Relaxed structures: ScTiO

One point defect at a time was put into ScTiO: O vacancy; Sc vacancy; O interstitial. The perfect cell has 24 atoms. Its lattice was held, and the atoms relaxed.

A neutral O vacancy in ScTiO (P4/nmm), 24-atom cell, relaxed in r2SCAN:
{"group": "I4mm", "cell": {"a": 6.316, "c": 15.946}, "sites": [["O", "2a", 0, 0, 0.9358], ["O", "4b", 0, 0.5, 0.4349], ["O", "8c", 0.2496, 0.2496, 0.0643], ["Sc", "2a", 0, 0, 0.0731], ["Sc", "2a", 0, 0, 0.5767], ["Sc", "4b", 0, 0.5, 0.073], ["Sc", "8c", 0.2478, 0.2478, 0.9267], ["Ti", "2a", 0, 0, 0.3002], ["Ti", "2a", 0, 0, 0.7959], ["Ti", "4b", 0, 0.5, 0.3002], ["Ti", "8c", 0.2467, 0.2467, 0.2009]]}

A neutral O vacancy in ScTiO (P4/nmm), 24-atom cell, relaxed in PBEsol:
{"group": "I4mm", "cell": {"a": 6.259, "c": 15.871}, "sites": [["O", "2a", 0, 0, 0.9348], ["O", "4b", 0, 0.5, 0.4334], ["O", "8c", 0.2495, 0.2495, 0.0657], ["Sc", "2a", 0, 0, 0.0713], ["Sc", "2a", 0, 0, 0.5752], ["Sc", "4b", 0, 0.5, 0.0708], ["Sc", "8c", 0.2476, 0.2476, 0.9283], ["Ti", "2a", 0, 0, 0.3002], ["Ti", "2a", 0, 0, 0.7968], ["Ti", "4b", 0, 0.5, 0.3003], ["Ti", "8c", 0.2474, 0.2474, 0.2004]]}

A neutral Sc vacancy in ScTiO (P4/nmm), 24-atom cell, relaxed in r2SCAN:
{"group": "I4mm", "cell": {"a": 6.316, "c": 15.946}, "sites": [["O", "2a", 0, 0, 0.4395], ["O", "2a", 0, 0, 0.9237], ["O", "4b", 0, 0.5, 0.4353], ["O", "8c", 0.2389, 0.2389, 0.5679], ["Sc", "2a", 0, 0, 0.5771], ["Sc", "4b", 0, 0.5, 0.0711], ["Sc", "8c", 0.2453, 0.2453, 0.9306], ["Ti", "2a", 0, 0, 0.3073], ["Ti", "2a", 0, 0, 0.7899], ["Ti", "4b", 0, 0.5, 0.296], ["Ti", "8c", 0.2329, 0.2329, 0.1979]]}

A neutral Sc vacancy in ScTiO (P4/nmm), 24-atom cell, relaxed in PBEsol:
{"group": "I4mm", "cell": {"a": 6.259, "c": 15.871}, "sites": [["O", "2a", 0, 0, 0.4388], ["O", "2a", 0, 0, 0.9235], ["O", "4b", 0, 0.5, 0.4338], ["O", "8c", 0.2411, 0.2411, 0.5684], ["Sc", "2a", 0, 0, 0.5751], ["Sc", "4b", 0, 0.5, 0.0698], ["Sc", "8c", 0.2459, 0.2459, 0.9319], ["Ti", "2a", 0, 0, 0.3067], ["Ti", "2a", 0, 0, 0.7908], ["Ti", "4b", 0, 0.5, 0.297], ["Ti", "8c", 0.2343, 0.2343, 0.1975]]}

A neutral O interstitial in ScTiO (P4/nmm), 24-atom cell, relaxed in r2SCAN:
{"group": "I4mm", "cell": {"a": 6.316, "c": 15.946}, "sites": [["O", "2a", 0, 0, 0.3078], ["O", "2a", 0, 0, 0.5602], ["O", "2a", 0, 0, 0.8196], ["O", "4b", 0, 0.5, 0.3132], ["O", "8c", 0.2488, 0.2488, 0.6863], ["Sc", "2a", 0, 0, 0.1698], ["Sc", "2a", 0, 0, 0.686], ["Sc", "4b", 0, 0.5, 0.1745], ["Sc", "8c", 0.2496, 0.2496, 0.8267], ["Ti", "2a", 0, 0, 0.4371], ["Ti", "2a", 0, 0, 0.9584], ["Ti", "4b", 0, 0.5, 0.4535], ["Ti", "8c", 0.2339, 0.2339, 0.5478]]}

A neutral O interstitial in ScTiO (P4/nmm), 24-atom cell, relaxed in PBEsol:
{"group": "I4mm", "cell": {"a": 6.259, "c": 15.871}, "sites": [["O", "2a", 0, 0, 0.3085], ["O", "2a", 0, 0, 0.5601], ["O", "2a", 0, 0, 0.8205], ["O", "4b", 0, 0.5, 0.3146], ["O", "8c", 0.2494, 0.2494, 0.6855], ["Sc", "2a", 0, 0, 0.1721], ["Sc", "2a", 0, 0, 0.6862], ["Sc", "4b", 0, 0.5, 0.177], ["Sc", "8c", 0.2496, 0.2496, 0.8248], ["Ti", "2a", 0, 0, 0.4371], ["Ti", "2a", 0, 0, 0.9573], ["Ti", "4b", 0, 0.5, 0.4522], ["Ti", "8c", 0.2352, 0.2352, 0.5484]]}
